Relaxed structures: Sr2LuPO6

The crystal structure of Sr2LuPO6 was changed from Fm-3m to C2/m or R-3. The composition was held, and the atoms and the lattice relaxed within each structure's symmetry.

Sr2LuPO6 (Fm-3m), started as Fm-3m, relaxed in LDA (GPAW):
{"group": "Fm-3m", "cell": {"a": 7.693}, "sites": [["Lu", "4a", 0, 0, 0], ["O", "24e", 0, 0, 0.2768], ["P", "4b", 0, 0, 0.5], ["Sr", "8c", 0.25, 0.25, 0.25]]}

Sr2LuPO6 (Fm-3m), started as Fm-3m, relaxed in BEEF-vdW (VASP):
{"group": "Fm-3m", "cell": {"a": 7.862}, "sites": [["Lu", "4a", 0, 0, 0], ["O", "24e", 0, 0, 0.2781], ["P", "4b", 0, 0, 0.5], ["Sr", "8c", 0.25, 0.25, 0.25]]}

Sr2LuPO6 (Fm-3m), started as Fm-3m, relaxed in TPSS (VASP):
{"group": "Fm-3m", "cell": {"a": 7.756}, "sites": [["Lu", "4a", 0, 0, 0], ["O", "24e", 0, 0, 0.2773], ["P", "4b", 0, 0, 0.5], ["Sr", "8c", 0.25, 0.25, 0.25]]}

Sr2LuPO6 (Fm-3m), started as Fm-3m, relaxed in HSE06 (our DFT code):
{"group": "Fm-3m", "cell": {"a": 7.766}, "sites": [["Lu", "4a", 0, 0, 0], ["O", "24e", 0, 0, 0.2786], ["P", "4b", 0, 0, 0.5], ["Sr", "8c", 0.25, 0.25, 0.25]]}

Sr2LuPO6 (Fm-3m), started as Fm-3m, relaxed in vdW-DF-cx (SIESTA):
{"group": "Fm-3m", "cell": {"a": 7.792}, "sites": [["Lu", "4a", 0, 0, 0], ["O", "24e", 0, 0, 0.2759], ["P", "4b", 0, 0, 0.5], ["Sr", "8c", 0.25, 0.25, 0.25]]}
